Relaxed structures: CuGaS2

A uniaxial stress strained CuGaS2 along [001]. Positive strain is tensile. The atoms and the rest of the lattice relaxed, so that the only stress is the imposed one.

CuGaS2 (P4/mmm), relaxed in LDA (VASP):
{"group": "P4/mmm", "cell": {"a": 3.499, "c": 4.873}, "sites": [["Cu", "1b", 0, 0, 0.5], ["Ga", "1c", 0.5, 0.5, 0], ["S", "1a", 0, 0, 0], ["S", "1d", 0.5, 0.5, 0.5]]}

CuGaS2 (P4/mmm), relaxed in r2SCAN+rVV10 (VASP):
{"group": "P4/mmm", "cell": {"a": 3.546, "c": 4.932}, "sites": [["Cu", "1b", 0, 0, 0.5], ["Ga", "1c", 0.5, 0.5, 0], ["S", "1a", 0, 0, 0], ["S", "1d", 0.5, 0.5, 0.5]]}

CuGaS2 (P4/mmm), -0.8% uniaxial strain along [001], relaxed in PBE+D3(BJ) (GPAW):
{"group": "P4/mmm", "cell": {"a": 3.552, "c": 4.899}, "sites": [["Cu", "1b", 0, 0, 0.5], ["Ga", "1c", 0.5, 0.5, 0], ["S", "1a", 0, 0, 0], ["S", "1d", 0.5, 0.5, 0.5]]}

CuGaS2 (P4/mmm), -0.8% uniaxial strain along [001], relaxed in LDA (VASP):
{"group": "P4/mmm", "cell": {"a": 3.505, "c": 4.834}, "sites": [["Cu", "1b", 0, 0, 0.5], ["Ga", "1c", 0.5, 0.5, 0], ["S", "1a", 0, 0, 0], ["S", "1d", 0.5, 0.5, 0.5]]}

CuGaS2 (P4/mmm), -1.6% uniaxial strain along [001], relaxed in PBE+D3(BJ) (GPAW):
{"group": "P4/mmm", "cell": {"a": 3.558, "c": 4.86}, "sites": [["Cu", "1b", 0, 0, 0.5], ["Ga", "1c", 0.5, 0.5, 0], ["S", "1a", 0, 0, 0], ["S", "1d", 0.5, 0.5, 0.5]]}

CuGaS2 (P4/mmm), -1.6% uniaxial strain along [001], relaxed in LDA (VASP):
{"group": "P4/mmm", "cell": {"a": 3.512, "c": 4.795}, "sites": [["Cu", "1b", 0, 0, 0.5], ["Ga", "1c", 0.5, 0.5, 0], ["S", "1a", 0, 0, 0], ["S", "1d", 0.5, 0.5, 0.5]]}

CuGaS2 (P4/mmm), -2.4% uniaxial strain along [001], relaxed in PBE+D3(BJ) (GPAW):
{"group": "P4/mmm", "cell": {"a": 3.564, "c": 4.82}, "sites": [["Cu", "1b", 0, 0, 0.5], ["Ga", "1c", 0.5, 0.5, 0], ["S", "1a", 0, 0, 0], ["S", "1d", 0.5, 0.5, 0.5]]}

CuGaS2 (P4/mmm), -2.4% uniaxial strain along [001], relaxed in LDA (VASP):
{"group": "P4/mmm", "cell": {"a": 3.519, "c": 4.756}, "sites": [["Cu", "1b", 0, 0, 0.5], ["Ga", "1c", 0.5, 0.5, 0], ["S", "1a", 0, 0, 0], ["S", "1d", 0.5, 0.5, 0.5]]}

CuGaS2 (P4/mmm), -2.4% uniaxial strain along [001], relaxed in r2SCAN+rVV10 (VASP):
{"group": "P4/mmm", "cell": {"a": 3.57, "c": 4.813}, "sites": [["Cu", "1b", 0, 0, 0.5], ["Ga", "1c", 0.5, 0.5, 0], ["S", "1a", 0, 0, 0], ["S", "1d", 0.5, 0.5, 0.5]]}

CuGaS2 (P4/mmm), -2.4% uniaxial strain along [001], other dimensions held, relaxed in PBE+D3(BJ) (GPAW):
{"group": "P4/mmm", "cell": {"a": 3.545, "c": 4.82}, "sites": [["Cu", "1b", 0, 0, 0.5], ["Ga", "1c", 0.5, 0.5, 0], ["S", "1a", 0, 0, 0], ["S", "1d", 0.5, 0.5, 0.5]]}

CuGaS2 (P4/mmm), -2.4% uniaxial strain along [001], other dimensions held, relaxed in LDA (VASP):
{"group": "P4/mmm", "cell": {"a": 3.499, "c": 4.756}, "sites": [["Cu", "1b", 0, 0, 0.5], ["Ga", "1c", 0.5, 0.5, 0], ["S", "1a", 0, 0, 0], ["S", "1d", 0.5, 0.5, 0.5]]}
